Relaxed structures: LiAgAu2I8

One point defect at a time was put into LiAgAu2I8: I vacancy (next to 1 Au and 2 Li); Ag-on-Au antisite (site 1 of 2); Au vacancy (site 2 of 2). The perfect cell has 24 atoms. Its lattice was held, and the atoms relaxed.

A neutral I vacancy (next to 1 Au and 2 Li) in LiAgAu2I8 (P-1), 24-atom cell, spin-polarized, relaxed in PBE+D3(BJ) (VASP):
23
Lattice="4.2476 7.071 -0.0387 4.3852 -7.1541 -0.069 -4.1628 0.6391 -12.5479" pbc="T T T"
Li 2.058 4.078 -12.598
Li -1.723 4.098 -12.265
I 0.227 -4.145 -11.35
I -1.392 -0.712 -11.027
I 2.886 -0.559 -10.864
I 0.303 2.934 -10.803
I 0.748 -2.035 -8.195
I 0.677 5.073 -8.097
I 2.39 -5.49 -7.92
I 2.427 1.644 -7.841
Au 2.284 -3.31 -6.38
Ag 4.403 0.199 -6.291
Ag 0.104 0.291 -6.296
Au 2.23 3.805 -6.285
I 2.113 -1.213 -4.736
I 2.029 5.951 -4.706
I 3.83 -4.522 -4.544
I 3.768 2.561 -4.462
I 1.537 1.241 -1.925
I 5.767 1.16 -1.937
I 4.134 4.845 -1.535
Au 4.361 -7.102 -0.143
Au 4.216 0.12 -0.097

A neutral Ag-on-Au antisite (site 1 of 2) in LiAgAu2I8 (P-1), 24-atom cell, relaxed in PBE+D3(BJ) (VASP):
24
Lattice="4.2476 7.071 -0.0387 4.3852 -7.1541 -0.069 -4.1628 0.6391 -12.5479" pbc="T T T"
I 0.303 -4.271 -11.085
I 0.224 2.794 -11.081
I 2.92 -0.726 -10.789
I -1.446 -0.612 -10.812
I 0.732 -2.044 -8.167
I 0.674 5.068 -8.169
I 2.452 -5.431 -7.895
I 2.38 1.683 -7.891
Ag 4.39 0.261 -6.358
Au 2.266 -3.282 -6.328
Ag 0.08 0.294 -6.297
Au 2.204 3.837 -6.328
I 2.09 -1.127 -4.764
I 2.018 5.987 -4.761
I 3.796 -4.512 -4.487
I 3.738 2.6 -4.488
I 1.549 1.282 -1.866
I 5.916 1.168 -1.843
I 4.246 -2.238 -1.575
I 4.167 4.827 -1.57
Au 4.316 -0.042 -0.054
Li 2.193 -3.577 -0.034
Ag 0 0 0
Li 2.124 3.536 -0.019

A neutral Au vacancy (site 2 of 2) in LiAgAu2I8 (P-1), 24-atom cell, relaxed in PBE+D3(BJ) (VASP):
23
Lattice="4.2476 7.071 -0.0387 4.3852 -7.1541 -0.069 -4.1628 0.6391 -12.5479" pbc="T T T"
Li 2.031 4.341 -12.541
I 0.131 -4.111 -11.15
I 0.03 2.893 -10.978
I 2.729 -0.538 -10.858
I -1.665 -0.429 -10.797
I 1.05 -2.047 -8.451
I 0.89 5.094 -8.216
I 2.789 1.661 -7.96
I -1.402 1.864 -7.129
Ag 0.269 -0.329 -6.389
Au 2.44 3.771 -6.412
Ag 4.262 -0.043 -6.171
I 2.196 -1.552 -4.889
I 2.003 5.765 -4.708
I -0.236 2.008 -4.495
I 3.906 2.52 -4.539
I 5.702 1.358 -1.851
I 1.36 1.488 -1.942
I 3.972 -2.058 -1.602
I 4.014 4.977 -1.526
Au 8.395 0.114 -0.186
Li 6.293 -3.372 -0.12
Au 4.047 0.146 -0.071
